Mn2Zr3SiSn3 (P63/mcm)

The starting structure is that of Zr5Pb3Si (P63/mcm), with the Zr on one of its sites replaced by Mn, and Pb replaced by Sn.

Method
VASP relaxed the atoms and the lattice in PBE, with PBE PAW potentials (Si, Mn_pv, Zr_sv, Sn_d), a 520 eV cutoff, Gaussian smearing of 0.1 eV and 4×4×5 k-points along the computed cell's own vectors. The spins are collinear and spin–orbit coupling is left out, so no moment has an orbital part. An atom's moment is the part within a sphere round it, so the atoms' moments needn't add up to the cell's. In a test, such moments on V to Ni lay typically 0.2 to 0.4 μB from measured ordered moments. In a test, a search of spin orders like the one below ended with antiparallel spins for three in four known antiferromagnets, and with parallel ones for seven in eight ferromagnets.

Computing times, on virtual CPUs of a shared Intel Xeon server
Method | k-points | Work | Runs | Total CPU time
PBE (VASP) | 4×4×5 | 1 cell of 18 atoms, relaxed | 5 | 1.8 h
A total includes any relaxation, mostly from another method's geometry, and further runs for band edges, spin states, other properties or references, whose cells and meshes can differ.

The PBE formation energy is against the pure elements, each relaxed by the same method, and has no fitted corrections. In a test on known compounds, such values lay typically 0.05 eV per atom from measured enthalpies, and over 0.18 in one case of ten. It doesn't show whether the crystal is stable against other compounds.

Structure
The crystal is hexagonal, P63/mcm (No. 193), with a = 8.492 Å, c = 5.707 Å. These and the sites are of the conventional cell, and the computed one has 18 atoms.

Element | Site | Position | Spin moment in PBE (μB)
Si | 2b | 0, 0, 0 | 0.00
Mn | 4d | 1/3, 2/3, 0 | 3.44
Zr | 6g | 0, 0.2583, 1/4 | −0.08
Sn | 6g | 0, 0.5996, 1/4 | −0.06

Results
Net spin moment of the 18-atom cell: PBE gives 12.83 μB
Formation energy: PBE gives −0.363 eV/atom
Volume: PBE gives 19.80 Å³ per atom

In PBE the state given has parallel spins, and no gap or one of under 0.1 eV. Its spins started with sizes of 4 μB on Mn. The crystal was first relaxed from a start with parallel spins, and two other patterns of signs were then tried at that geometry. The first state is the one given. The nearest other had antiparallel spins that cancel, and lay within 1 meV per atom of Mn of it, above or below. So small a difference leaves the true order open. The relaxation kept the symmetry of the atoms and their starting spins. Any distortions of under 0.02 Å were then averaged out.